Relaxed structures: NaLaZr2O6

The Na and La atoms of NaLaZr2O6 were arranged in different patterns on the sites that they share. All patterns used one cell of 20 atoms with 4 of these sites, and the atoms and the lattice relaxed.

NaLaZr2O6 (Imm2), relaxed in r2SCAN (VASP):
{"group": "Imm2", "cell": {"a": 5.809, "b": 8.095, "c": 5.752}, "sites": [["La", "2b", 0, 0.5, 0.5201], ["Na", "2a", 0, 0, 0.487], ["O", "2a", 0, 0, 0.907], ["O", "2b", 0, 0.5, 0.1106], ["O", "8e", 0.242, 0.3059, 0.7427], ["Zr", "4d", 0, 0.2478, 0.0022]]}

NaLaZr2O6 (Pmma), Pmma order with 67% unlike pairs, unstable to distortion according to a learned potential, relaxed in PBEsol (VASP):
{"group": "Pmma", "cell": {"a": 8.044, "b": 5.782, "c": 5.754}, "sites": [["La", "2f", 0.25, 0.5, 0.0104], ["Na", "2e", 0.25, 0, 0.4796], ["O", "2e", 0.25, 0, 0.9017], ["O", "2f", 0.25, 0.5, 0.6008], ["O", "8l", 0.0545, 0.2637, 0.2369], ["Zr", "2a", 0, 0, 0], ["Zr", "2d", 0, 0.5, 0.5]]}

NaLaZr2O6 (Pmma), Pmma order with 33% unlike pairs, unstable to distortion according to a learned potential, relaxed in r2SCAN (VASP):
{"group": "Pmma", "cell": {"a": 5.767, "b": 8.154, "c": 5.731}, "sites": [["La", "2f", 0.25, 0.5, 0.7529], ["Na", "2e", 0.25, 0, 0.7235], ["O", "2e", 0.25, 0, 0.1395], ["O", "2f", 0.25, 0.5, 0.3434], ["O", "4g", 0, 0.3178, 0], ["O", "4h", 0, 0.2141, 0.5], ["Zr", "4k", 0.25, 0.2365, 0.2469]]}

NaLaZr2O6 (Pmma), Pmma order with 33% unlike pairs, unstable to distortion according to a learned potential, relaxed in PBEsol (VASP):
{"group": "Pmma", "cell": {"a": 5.74, "b": 8.118, "c": 5.713}, "sites": [["La", "2f", 0.25, 0.5, 0.7523], ["Na", "2e", 0.25, 0, 0.7246], ["O", "2e", 0.25, 0, 0.1417], ["O", "2f", 0.25, 0.5, 0.3435], ["O", "4g", 0, 0.3195, 0], ["O", "4h", 0, 0.217, 0.5], ["Zr", "4k", 0.25, 0.2379, 0.2466]]}
